Relaxed structures: ZnGeAs2

The crystal structure of ZnGeAs2 was changed from I-42d to P-4m2 or R3m. The composition was held, and the atoms and the lattice relaxed within each structure's symmetry.

ZnGeAs2 (P-4m2), relaxed in PBE+D3(BJ) (CP2K):
{"group": "P-4m2", "cell": {"a": 4.004, "c": 5.693}, "sites": [["As", "2g", 0, 0.5, 0.242], ["Ge", "1d", 0, 0, 0.5], ["Zn", "1b", 0.5, 0.5, 0]]}

ZnGeAs2 (R3m), relaxed in PBE+D3(BJ) (CP2K):
{"group": "R3m", "cell": {"a": 4.037, "c": 19.546}, "sites": [["As", "3a", 0, 0, 0.3791], ["As", "3a", 0, 0, 0.8697], ["Ge", "3a", 0, 0, 0.9927], ["Zn", "3a", 0, 0, 0.5085]]}
